Relaxed structures: V2CN

In V2CN, every N atom was replaced by B, O or P. Each began in the structure of V2CN, and the atoms and the lattice relaxed within its symmetry.

V2CO (P4/mmm), held on the lattice of V2CN, spin-polarized, relaxed in PBE (VASP):
{"group": "P4/mmm", "cell": {"a": 2.925, "c": 4.14}, "sites": [["C", "1c", 0.5, 0.5, 0], ["O", "1b", 0, 0, 0.5], ["V", "1a", 0, 0, 0], ["V", "1d", 0.5, 0.5, 0.5]]}
